Relaxed structures: Cs2AgGaCl6

Hydrostatic pressure was applied to Cs2AgGaCl6. The atoms and the lattice relaxed at each pressure.

Cs2AgGaCl6 (P4/mmm), at 1 GPa, relaxed in PBEsol (VASP):
{"group": "P4/mmm", "cell": {"a": 5.015, "c": 10.216}, "sites": [["Ag", "1d", 0.5, 0.5, 0.5], ["Cl", "2e", 0, 0.5, 0.5], ["Cl", "2f", 0, 0.5, 0], ["Cl", "2h", 0.5, 0.5, 0.2244], ["Cs", "2g", 0, 0, 0.2619], ["Ga", "1c", 0.5, 0.5, 0]]}

Cs2AgGaCl6 (P4/mmm), at 2 GPa, relaxed in PBEsol (VASP):
{"group": "P4/mmm", "cell": {"a": 4.981, "c": 10.094}, "sites": [["Ag", "1d", 0.5, 0.5, 0.5], ["Cl", "2e", 0, 0.5, 0.5], ["Cl", "2f", 0, 0.5, 0], ["Cl", "2h", 0.5, 0.5, 0.2267], ["Cs", "2g", 0, 0, 0.2613], ["Ga", "1c", 0.5, 0.5, 0]]}

Cs2AgGaCl6 (P4/mmm), at 3 GPa, relaxed in PBEsol (VASP):
{"group": "P4/mmm", "cell": {"a": 4.95, "c": 9.997}, "sites": [["Ag", "1d", 0.5, 0.5, 0.5], ["Cl", "2e", 0, 0.5, 0.5], ["Cl", "2f", 0, 0.5, 0], ["Cl", "2h", 0.5, 0.5, 0.2283], ["Cs", "2g", 0, 0, 0.2608], ["Ga", "1c", 0.5, 0.5, 0]]}

Cs2AgGaCl6 (P4/mmm), at 4 GPa, relaxed in PBEsol (VASP):
{"group": "P4/mmm", "cell": {"a": 4.922, "c": 9.915}, "sites": [["Ag", "1d", 0.5, 0.5, 0.5], ["Cl", "2e", 0, 0.5, 0.5], ["Cl", "2f", 0, 0.5, 0], ["Cl", "2h", 0.5, 0.5, 0.2296], ["Cs", "2g", 0, 0, 0.2604], ["Ga", "1c", 0.5, 0.5, 0]]}
